VRhCo4 (F-43m)

VRhCo4 was modelled from NbRhNi4 (F-43m) by replacing Ni by Co, then replacing Nb by V.

How was it computed?
r2SCAN: meta-GGA DFT (our DFT code), gave the structure
MACE-MPA-0: machine-learned potential, relaxed for itself

Computing times, on virtual CPUs of a shared AMD EPYC server
Method | k-points | One run
r2SCAN (our DFT code) | 11×11×11 | 1.7 min on 1 CPU
OFR2 (VASP) | 11×11×11 | not given
r2SCAN+rVV10 (our DFT code) | 11×11×11 | 75 s on 1 CPU
MACE-MPA-0 | n/a | under 1 s on 1 CPU
PBEsol+DMFT (w2dynamics) | 16×16×16 | not given
One run is the wall time to compute the 6-atom cell from scratch, at fixed geometry with those k-points, plus any analysis of its bands, orbitals and charges, which differs between methods. DMFT's k-points and times are for primitive cells, which can have fewer atoms, and one run covers its bands and all the iterations of its loop.

r2SCAN tends to overstate a metal's moments. The spins were started parallel, and another order may lie lower.

Where are the atoms?
The crystal is cubic (F-43m). Its primitive cell in fractional coordinates:
a, b, c = 4.664, 4.664, 4.664 Å; α, β, γ = 60°, 60°, 60°
Co 0.3747 0.876 0.3747
Co 0.3747 0.3747 0.876
Co 0.3747 0.3747 0.3747
Co 0.876 0.3747 0.3747
V 0 0 0
Rh 0.75 0.75 0.75

What does the calculation predict?
Property | Method and value
Formation energy (eV/atom) | MACE-MPA-0 gives −0.057
Volume per atom (Å³) | MACE-MPA-0 gives 11.92
Bulk modulus (GPa) | MACE-MPA-0 gives 226

The hybrid HSE06 in our DFT code has no result, as its electronic state failed the program's own checks. Dynamical mean-field theory (PBEsol+DMFT in w2dynamics; U = 7.3 eV and J = 0.88 eV on Co d; U = 4.5 eV and J = 0.67 eV on Rh d; U = 4.9 eV and J = 0.64 eV on V d) describes the paramagnet at 600 K. Such results depend on U and J. The paramagnet is a Fermi liquid. It has a mass enhancement of 1.9 and no large unscreened d moment.

What is known of its stability?
At 0 K, r2SCAN finds no imaginary vibration at the zone centre.